Relaxed structures: PdNi

Films of PdNi with (11-20) faces were cut to different thicknesses. Each has the bulk's composition, and bare surfaces. The in-plane lattice was held at the bulk's, and all atoms relaxed.

PdNi (P-6m2), spin-polarized, relaxed in PBE (Quantum ESPRESSO):
{"group": "P-6m2", "cell": {"a": 2.709, "c": 4.228}, "sites": [["Ni", "1a", 0, 0, 0], ["Pd", "1d", "1/3", "2/3", 0.5]]}

The (11-20) surface of PdNi (P-6m2), 4.1 Å film, spin-polarized, relaxed in PBE (Quantum ESPRESSO):
6
Lattice="4.2282 0 0 0 4.6918 0 0 0 15.7039" pbc="T T F"
Pd 2.114 0.842 6.48
Ni 0 2.269 6.722
Pd 2.114 3.203 7.852
Ni 0 4.651 7.852
Ni 0 2.269 8.982
Pd 2.114 0.842 9.224

The (11-20) surface of PdNi (P-6m2), 5.4 Å film, spin-polarized, relaxed in PBE (Quantum ESPRESSO):
8
Lattice="4.2282 0 0 0 4.6918 0 0 0 17.0558" pbc="T T F"
Pd 2.114 0.84 6.402
Ni 0 2.227 6.925
Ni 0 4.673 7.744
Pd 2.114 3.206 7.841
Pd 2.114 0.86 9.215
Ni 0 2.327 9.312
Ni 0 4.573 10.131
Pd 2.114 3.186 10.653

The (11-20) surface of PdNi (P-6m2), 6.8 Å film, spin-polarized, relaxed in PBE (Quantum ESPRESSO):
10
Lattice="4.2282 0 0 0 4.6918 0 0 0 18.4078" pbc="T T F"
Pd 2.114 0.823 6.445
Ni 0 2.179 6.864
Pd 2.114 3.19 7.773
Ni 0 4.679 7.898
Pd 2.114 0.842 9.204
Ni 0 2.44 9.204
Ni 0 4.679 10.51
Pd 2.114 3.19 10.635
Ni 0 2.179 11.544
Pd 2.114 0.823 11.963

The (11-20) surface of PdNi (P-6m2), 8.1 Å film, spin-polarized, relaxed in PBE (Quantum ESPRESSO):
12
Lattice="4.2282 0 0 0 4.6918 0 0 0 19.7597" pbc="T T F"
Pd 2.114 0.814 6.414
Ni 0 2.15 6.925
Pd 2.114 3.186 7.783
Ni 0 4.637 7.909
Pd 2.114 0.859 9.154
Ni 0 2.429 9.289
Ni 0 0.083 10.47
Pd 2.114 3.204 10.605
Ni 0 2.291 11.85
Pd 2.114 0.841 11.976
Ni 0 4.496 12.835
Pd 2.114 3.16 13.346
